Monoclinic TiSn2S2Se4 from first principles

The starting structure is that of SnSe2 (P-3m1), with 1/3 of the Se replaced by S and 1/3 of the Sn replaced by Ti in one ordered arrangement.

Method
We optimised the atoms and lattice with plane-wave r2SCAN+D3(BJ) in VASP, keeping the symmetry. We then ran the hybrid HSE06+D3(BJ) (VASP) on the result. For comparison we relaxed it with rev-vdW-DF2 (VASP).

Computing times, on virtual CPUs of a shared AMD EPYC server
Method | k-points | One run
r2SCAN+D3(BJ) (VASP) | 8×8×4 | not given
r2SCAN+D3(BJ) (GPAW) | 8×8×4 | 13 min on 8 CPUs
rev-vdW-DF2 (VASP) | 8×8×4 | not given
r2SCAN-L (VASP) | 8×8×4 | not given
HSE06+D3(BJ) (VASP) | 5×5×2 | not given
One run is the wall time to compute the 9-atom cell from scratch, at fixed geometry with those k-points, plus any analysis of its bands, orbitals and charges, which differs between methods.

The formation energy's elemental references include the S8 molecule. The density of states is a broadened average over interpolated bands, and can be 20% or more from the value at the Fermi level itself.

Properties
Property | r2SCAN+D3(BJ) | HSE06+D3(BJ) | rev-vdW-DF2
Band gap (eV) | 0.12 | 0.56 | 0.00
Formation energy (eV/atom) | −0.724 | n/a | −0.615
Volume per atom (Å³) | 24.00 | n/a | 23.89
Density of states within 0.4 eV of E_F (states/eV per atom) | n/a | n/a | 0.28

Structure
The crystal is monoclinic (C2/m). Its primitive cell in JSON:
{"lattice_angstrom": [[0.0, -3.6795, 0.0], [-6.8231, 1.8398, -0.0678], [2.4811, 0.0, -8.5806]], "species": ["S", "S", "Ti", "Se", "Se", "Se", "Se", "Sn", "Sn"], "fractional": [[0.8018, 0.6035, 0.3657], [0.1982, 0.3965, 0.6343], [0.5, 0.0, 0.0], [0.5208, 0.0417, 0.2987], [0.4792, 0.9583, 0.7013], [0.8642, 0.7284, 0.9783], [0.1358, 0.2716, 0.0217], [0.1668, 0.3336, 0.3334], [0.8332, 0.6664, 0.6666]]}